Relaxed structures: InBi

Films of InBi with (110) faces were cut to different thicknesses. Each has the bulk's composition, and bare surfaces. The in-plane lattice was held at the bulk's, and all atoms relaxed.

The (110) surface of InBi (F-43m), 19.3 Å film, relaxed in PBE (Quantum ESPRESSO):
16
Lattice="6.8572 0 0 0 4.8488 0 0 0 29.9026" pbc="T T F"
Bi 5.238 0 6.158
In 3.824 2.424 7.092
In 6.724 0 8.72
Bi 1.586 2.424 8.997
Bi 5.092 0 11.237
In 3.369 2.424 11.396
In 6.8 0 13.66
Bi 1.653 2.424 13.807
Bi 5.082 0 16.095
In 3.371 2.424 16.243
In 6.798 0 18.506
Bi 1.664 2.424 18.666
Bi 5.015 0 20.905
In 3.295 2.424 21.182
In 0.396 0 22.81
Bi 1.809 2.424 23.744
